Relaxed structures: TaIr2

A uniaxial stress strained TaIr2 along [100]. Positive strain is tensile. The atoms and the rest of the lattice relaxed, so that the only stress is the imposed one.

TaIr2 (Cmmm), relaxed in PBEsol (VASP):
{"group": "Cmmm", "cell": {"a": 3.91, "b": 11.98, "c": 3.856}, "sites": [["Ir", "2a", 0, 0, 0], ["Ir", "2c", 0, 0.5, 0.5], ["Ir", "4j", 0, 0.1655, 0.5], ["Ta", "4i", 0, 0.3429, 0]]}

TaIr2 (Cmmm), -1.5% uniaxial strain along [100], relaxed in r2SCAN (VASP):
{"group": "Cmmm", "cell": {"a": 3.873, "b": 12.117, "c": 3.89}, "sites": [["Ir", "2a", 0, 0, 0], ["Ir", "2c", 0, 0.5, 0.5], ["Ir", "4j", 0, 0.1654, 0.5], ["Ta", "4i", 0, 0.3434, 0]]}

TaIr2 (Cmmm), -1.5% uniaxial strain along [100], relaxed in PBEsol (VASP):
{"group": "Cmmm", "cell": {"a": 3.852, "b": 12.044, "c": 3.875}, "sites": [["Ir", "2a", 0, 0, 0], ["Ir", "2c", 0, 0.5, 0.5], ["Ir", "4j", 0, 0.1652, 0.5], ["Ta", "4i", 0, 0.3429, 0]]}

TaIr2 (Cmmm), -3% uniaxial strain along [100], relaxed in r2SCAN (VASP):
{"group": "Cmmm", "cell": {"a": 3.814, "b": 12.186, "c": 3.911}, "sites": [["Ir", "2a", 0, 0, 0], ["Ir", "2c", 0, 0.5, 0.5], ["Ir", "4j", 0, 0.1651, 0.5], ["Ta", "4i", 0, 0.3433, 0]]}

TaIr2 (Cmmm), -3% uniaxial strain along [100], relaxed in PBEsol (VASP):
{"group": "Cmmm", "cell": {"a": 3.793, "b": 12.113, "c": 3.896}, "sites": [["Ir", "2a", 0, 0, 0], ["Ir", "2c", 0, 0.5, 0.5], ["Ir", "4j", 0, 0.165, 0.5], ["Ta", "4i", 0, 0.3428, 0]]}

TaIr2 (Cmmm), -4.5% uniaxial strain along [100], relaxed in r2SCAN (VASP):
{"group": "Cmmm", "cell": {"a": 3.755, "b": 12.258, "c": 3.933}, "sites": [["Ir", "2a", 0, 0, 0], ["Ir", "2c", 0, 0.5, 0.5], ["Ir", "4j", 0, 0.1648, 0.5], ["Ta", "4i", 0, 0.3432, 0]]}

TaIr2 (Cmmm), -4.5% uniaxial strain along [100], relaxed in PBEsol (VASP):
{"group": "Cmmm", "cell": {"a": 3.734, "b": 12.185, "c": 3.919}, "sites": [["Ir", "2a", 0, 0, 0], ["Ir", "2c", 0, 0.5, 0.5], ["Ir", "4j", 0, 0.1647, 0.5], ["Ta", "4i", 0, 0.3428, 0]]}

TaIr2 (Cmmm), -4.5% uniaxial strain along [100], other dimensions held, relaxed in r2SCAN (VASP):
{"group": "Cmmm", "cell": {"a": 3.755, "b": 12.053, "c": 3.871}, "sites": [["Ir", "2a", 0, 0, 0], ["Ir", "2c", 0, 0.5, 0.5], ["Ir", "4j", 0, 0.1651, 0.5], ["Ta", "4i", 0, 0.3426, 0]]}

TaIr2 (Cmmm), -4.5% uniaxial strain along [100], other dimensions held, relaxed in PBEsol (VASP):
{"group": "Cmmm", "cell": {"a": 3.734, "b": 11.98, "c": 3.856}, "sites": [["Ir", "2a", 0, 0, 0], ["Ir", "2c", 0, 0.5, 0.5], ["Ir", "4j", 0, 0.165, 0.5], ["Ta", "4i", 0, 0.3421, 0]]}
